Crystal record: LiHg2TlTe4 (I-42m)

LiHg2TlTe4 was modelled from LiHg2TlS4 (I-42m) by replacing S by Te.

Method
The geometry is from PBEsol (VASP, 520 eV cutoff) under symmetry constraints. Values from the hybrid HSE06 (VASP), the machine-learned potential SevenNet-0+D3(BJ) and r2SCAN (GPAW) follow a separate relaxation.

Computing times, on virtual CPUs of a shared Intel Xeon server
Method | k-points | One run
PBEsol (VASP) | 6×6×6 | not given
r2SCAN (GPAW) | 6×6×6 | 7 min on 8 CPUs
r2SCANh (VASP) | 3×3×3 | not given
HSE06 (VASP) | 3×3×3 | not given
SevenNet-0+D3(BJ) | n/a | under 1 s on 1 CPU
One run is the wall time to compute the 8-atom cell from scratch, at fixed geometry with those k-points, plus any analysis of its bands, orbitals and charges, which differs between methods. Semilocal runs correct the energies, forces and stresses of r2SCANh (VASP) and HSE06 (VASP) for a coarse k-mesh, and a single run's time leaves them out.

Spin-orbit coupling is left out of the properties listed below, though the crystal holds Hg, Te and Tl. The HSE06 k-mesh is coarse, which can put its gap about 0.1 eV off.

Structure
{"space_group": "I-42m (No. 121)", "abc_angstrom": [6.469, 6.469, 12.974], "angles": [90, 90, 90], "sites": [["Li", "2a", 0, 0, 0], ["Te", "8i", 0.2599, 0.2599, 0.3765], ["Hg", "4d", 0, 0.5, 0.25], ["Tl", "2b", 0, 0, 0.5]]}

Li has 4 Te at 2.72 Å; Tl has 4 Te at 2.87 Å; Hg has 4 Te at 2.82 Å.

Properties
Band gap (eV): PBEsol gives 0.12, HSE06 gives 0.77, r2SCAN gives 0.47
Formation energy (eV/atom): PBEsol gives −0.271, HSE06 gives −0.416, SevenNet-0+D3(BJ) gives −0.248, r2SCAN gives −0.394
Volume per atom (Å³): PBEsol gives 33.93, HSE06 gives 34.69, SevenNet-0+D3(BJ) gives 33.80, r2SCAN gives 34.92
Bulk modulus (GPa): PBEsol gives 31, r2SCAN gives 31
Harmonic-mean electron mass (m_e): r2SCAN gives 0.063
Harmonic-mean hole mass (m_e): r2SCAN gives 0.15
Shear modulus (GPa): PBEsol gives 11, r2SCAN gives 12
Debye temperature from elasticity (K): PBEsol gives 130, r2SCAN gives 136

The PBEsol gap is so narrow that the bands may be crossed or inverted.

Stability
At 0 K, PBEsol finds no imaginary vibration at the zone centre, though local-orbital PBEsol+D3(BJ) in the program SIESTA finds a vibration that is very soft or unstable.